Relaxed structures: Cs3NaTe4

Films of Cs3NaTe4 with (010) faces were cut to different thicknesses. Each has the bulk's composition, and bare surfaces. Indices refer to the conventional cell of the ordered crystal (Immm). The in-plane lattice was held at the bulk's, and all atoms relaxed.

The (010) surface of Cs3NaTe4 (Immm), 6.5 Å film, relaxed in r2SCAN:
16
Lattice="20.611 0 0 0 5.8486 0 0 0 19.0023" pbc="T T F"
Cs 10.306 2.924 6.023
Te 7.842 0 6.763
Te 12.769 0 6.763
Cs 4.232 0 7.643
Cs 16.379 0 7.643
Na 10.306 0 8.738
Te 7.471 0 9.532
Te 13.14 0 9.532
Te 2.834 2.924 9.47
Te 17.777 2.924 9.47
Na 0 2.924 10.264
Cs 6.073 2.924 11.36
Cs 14.538 2.924 11.36
Te 2.464 2.924 12.239
Te 18.147 2.924 12.239
Cs 0 0 12.98

The (010) surface of Cs3NaTe4 (Immm), 6.5 Å film, relaxed in PBEsol:
16
Lattice="20.389 0 0 0 5.7353 0 0 0 19.0023" pbc="T T F"
Cs 10.195 2.868 6.118
Te 7.789 0 6.854
Te 12.6 0 6.854
Cs 4.238 0 7.648
Cs 16.151 0 7.648
Na 10.195 0 8.89
Te 2.844 2.868 9.404
Te 17.545 2.868 9.404
Te 7.35 0 9.598
Te 13.039 0 9.598
Na 0 2.868 10.112
Cs 5.956 2.868 11.354
Cs 14.433 2.868 11.354
Te 2.406 2.868 12.148
Te 17.983 2.868 12.148
Cs 0 0 12.884

The (010) surface of Cs3NaTe4 (Immm), 12.9 Å film, relaxed in r2SCAN:
32
Lattice="20.611 0 0 0 5.8486 0 0 0 25.4558" pbc="T T F"
Te 7.967 0 6.805
Te 12.644 0 6.805
Cs 4.488 0 7.628
Cs 16.123 0 7.628
Cs 10.306 2.924 7.609
Na 0 2.924 8.408
Te 2.699 2.924 9.419
Te 17.912 2.924 9.419
Te 7.635 0 9.566
Te 12.976 0 9.566
Na 10.306 0 11.026
Cs 0 0 11.145
Cs 6.147 2.924 11.333
Cs 14.465 2.924 11.333
Te 2.36 2.924 12.211
Te 18.252 2.924 12.211
Te 7.946 0 13.245
Te 12.665 0 13.245
Cs 4.159 0 14.123
Cs 16.452 0 14.123
Cs 10.306 2.924 14.311
Na 0 2.924 14.43
Te 2.67 2.924 15.889
Te 17.941 2.924 15.889
Te 7.606 0 16.037
Te 13.005 0 16.037
Na 10.306 0 17.048
Cs 0 0 17.847
Cs 5.818 2.924 17.828
Cs 14.794 2.924 17.828
Te 2.339 2.924 18.651
Te 18.273 2.924 18.651

The (010) surface of Cs3NaTe4 (Immm), 12.9 Å film, relaxed in PBEsol:
32
Lattice="20.389 0 0 0 5.7353 0 0 0 25.4558" pbc="T T F"
Te 7.903 0 7.075
Te 12.486 0 7.075
Cs 4.405 0 7.761
Cs 15.984 0 7.761
Cs 10.195 2.868 7.765
Na 0 2.868 8.54
Te 2.698 2.868 9.528
Te 17.691 2.868 9.528
Te 7.384 0 9.798
Te 13.005 0 9.798
Na 10.195 0 10.951
Cs 0 0 11.214
Cs 5.993 2.868 11.512
Cs 14.396 2.868 11.512
Te 2.27 2.868 12.34
Te 18.119 2.868 12.34
Te 7.924 0 13.116
Te 12.465 0 13.116
Cs 4.202 0 13.944
Cs 16.187 0 13.944
Cs 10.195 2.868 14.242
Na 0 2.868 14.505
Te 2.81 2.868 15.658
Te 17.579 2.868 15.658
Te 7.497 0 15.928
Te 12.892 0 15.928
Na 10.195 0 16.916
Cs 0 0 17.691
Cs 5.79 2.868 17.694
Cs 14.6 2.868 17.694
Te 2.291 2.868 18.381
Te 18.098 2.868 18.381

The (010) surface of Cs3NaTe4 (Immm), 16.1 Å film, relaxed in r2SCAN:
40
Lattice="20.611 0 0 0 5.8486 0 0 0 28.6825" pbc="T T F"
Te 7.816 0 6.413
Te 12.795 0 6.413
Cs 10.306 2.924 7.285
Cs 4.405 0 7.69
Cs 16.206 0 7.69
Na 0 2.924 8.389
Te 7.788 0 9.17
Te 12.823 0 9.17
Te 2.625 2.924 9.593
Te 17.986 2.924 9.593
Na 10.306 0 10.951
Cs 6.225 2.924 11.097
Cs 14.386 2.924 11.097
Cs 0 0 11.243
Te 2.482 2.924 12.465
Te 18.129 2.924 12.465
Te 7.881 0 12.95
Te 12.73 0 12.95
Cs 4.284 0 14.341
Cs 16.327 0 14.341
Na 0 2.924 14.341
Cs 10.306 2.924 14.341
Te 7.881 0 15.733
Te 12.73 0 15.733
Te 2.482 2.924 16.218
Te 18.129 2.924 16.218
Cs 0 0 17.439
Cs 6.225 2.924 17.585
Cs 14.386 2.924 17.585
Na 10.306 0 17.732
Te 2.625 2.924 19.09
Te 17.986 2.924 19.09
Te 7.788 0 19.512
Te 12.823 0 19.512
Na 0 2.924 20.294
Cs 4.405 0 20.993
Cs 16.206 0 20.993
Cs 10.306 2.924 21.398
Te 7.816 0 22.269
Te 12.795 0 22.269

The (010) surface of Cs3NaTe4 (Immm), 16.1 Å film, relaxed in PBEsol:
40
Lattice="20.389 0 0 0 5.7353 0 0 0 28.6825" pbc="T T F"
Te 7.761 0 6.684
Te 12.628 0 6.684
Cs 10.195 2.868 7.536
Cs 4.33 0 7.873
Cs 16.059 0 7.873
Na 0 2.868 8.456
Te 7.637 0 9.423
Te 12.752 0 9.423
Te 2.6 2.868 9.688
Te 17.789 2.868 9.688
Na 10.195 0 11.042
Cs 6.062 2.868 11.239
Cs 14.327 2.868 11.239
Cs 0 0 11.327
Te 2.475 2.868 12.595
Te 17.914 2.868 12.595
Te 7.797 0 12.953
Te 12.592 0 12.953
Cs 4.223 0 14.341
Cs 16.166 0 14.341
Na 0 2.868 14.341
Cs 10.195 2.868 14.341
Te 7.797 0 15.729
Te 12.592 0 15.729
Te 2.475 2.868 16.088
Te 17.914 2.868 16.088
Cs 0 0 17.356
Cs 6.062 2.868 17.443
Cs 14.327 2.868 17.443
Na 10.195 0 17.64
Te 2.6 2.868 18.994
Te 17.789 2.868 18.994
Te 7.637 0 19.259
Te 12.752 0 19.259
Na 0 2.868 20.227
Cs 4.33 0 20.81
Cs 16.059 0 20.81
Cs 10.195 2.868 21.146
Te 7.761 0 21.999
Te 12.628 0 21.999
